Computed properties of SbVP2Cl2 (P-6m2)

SbVP2Cl2 was derived from SbVP2Br2 (P-6m2; itself made from WSe2 by substitution) by replacing Br by Cl.

Method
The geometry is from PBE+D3(BJ) (VASP, 500 eV cutoff) under symmetry constraints.

Computing times, on virtual CPUs of a shared server
Method | k-points | One run
PBE+D3(BJ) (VASP) | 12×12×3 | 6.4 min on 1 CPU
One run is the wall time to compute the 6-atom cell from scratch, at fixed geometry with those k-points, plus any analysis of its bands, orbitals and charges, which differs between methods.

A machine-learned potential finds that this structure, once disturbed, distorts and gains at least 90 meV per atom. The density of states is a broadened average over interpolated bands, and can be 20% or more from the value at the Fermi level itself. The formation energy's elemental references include orthorhombic P. The spins were started parallel, and another order may lie lower.

Properties
Formation energy (eV/atom): PBE+D3(BJ) gives −0.319
Spin moment per atom (μB): PBE+D3(BJ) gives 0.04
Volume per atom (Å³): PBE+D3(BJ) gives 21.74
Density of states at E_F (states/eV per atom): PBE+D3(BJ) gives 0.52

It has no band gap in PBE+D3(BJ), and the states at the Fermi level are mainly V d.

Structure
Hexagonal, P-6m2 (No. 187), with a = 3.532 Å, c = 12.073 Å
P 2i (2/3, 1/3, 0.0942)
V 1c (1/3, 2/3, 0)
Cl 2h (1/3, 2/3, 0.3317)
Sb 1f (2/3, 1/3, 1/2)